Relaxed structures: AlGa3Sb4

Biaxial strain was applied to AlGa3Sb4 in the (110) plane. Positive strain is tensile. The atoms and the rest of the lattice relaxed, so that the only stress is the imposed one.

AlGa3Sb4 (P-43m), -1.2% biaxial strain in the (110) plane, relaxed in PBE (VASP):
{"group": "Cmm2", "cell": {"a": 8.688, "b": 8.857, "c": 6.143}, "sites": [["Al", "2a", 0, 0, 0.9983], ["Ga", "2b", 0, 0.5, 0.9988], ["Ga", "4c", 0.25, 0.25, 0.4987], ["Sb", "4d", 0.2499, 0.5, 0.2516], ["Sb", "4e", 0, 0.2503, 0.7512]]}

AlGa3Sb4 (P-43m), -2.4% biaxial strain in the (110) plane, relaxed in PBE (VASP):
{"group": "Cmm2", "cell": {"a": 8.582, "b": 8.928, "c": 6.069}, "sites": [["Al", "2a", 0, 0, 0.9962], ["Ga", "2b", 0, 0.5, 0.9975], ["Ga", "4c", 0.25, 0.25, 0.4971], ["Sb", "4d", 0.25, 0.5, 0.2532], ["Sb", "4e", 0, 0.2505, 0.7528]]}

AlGa3Sb4 (P-43m), -3.6% biaxial strain in the (110) plane, relaxed in PBE (VASP):
{"group": "Cmm2", "cell": {"a": 8.477, "b": 9.026, "c": 5.994}, "sites": [["Al", "2a", 0, 0, 0.9931], ["Ga", "2b", 0, 0.5, 0.9959], ["Ga", "4c", 0.25, 0.25, 0.4947], ["Sb", "4d", 0.2497, 0, 0.2555], ["Sb", "4e", 0, 0.2509, 0.7553]]}

AlGa3Sb4 (P-43m), -3.6% biaxial strain in the (110) plane, other dimensions held, relaxed in PBE (VASP):
{"group": "Cmm2", "cell": {"a": 8.477, "b": 8.793, "c": 5.994}, "sites": [["Al", "2a", 0, 0, 0.996], ["Ga", "2b", 0, 0.5, 0.9977], ["Ga", "4c", 0.25, 0.25, 0.497], ["Sb", "4d", 0.25, 0, 0.2533], ["Sb", "4e", 0, 0.2507, 0.7528]]}
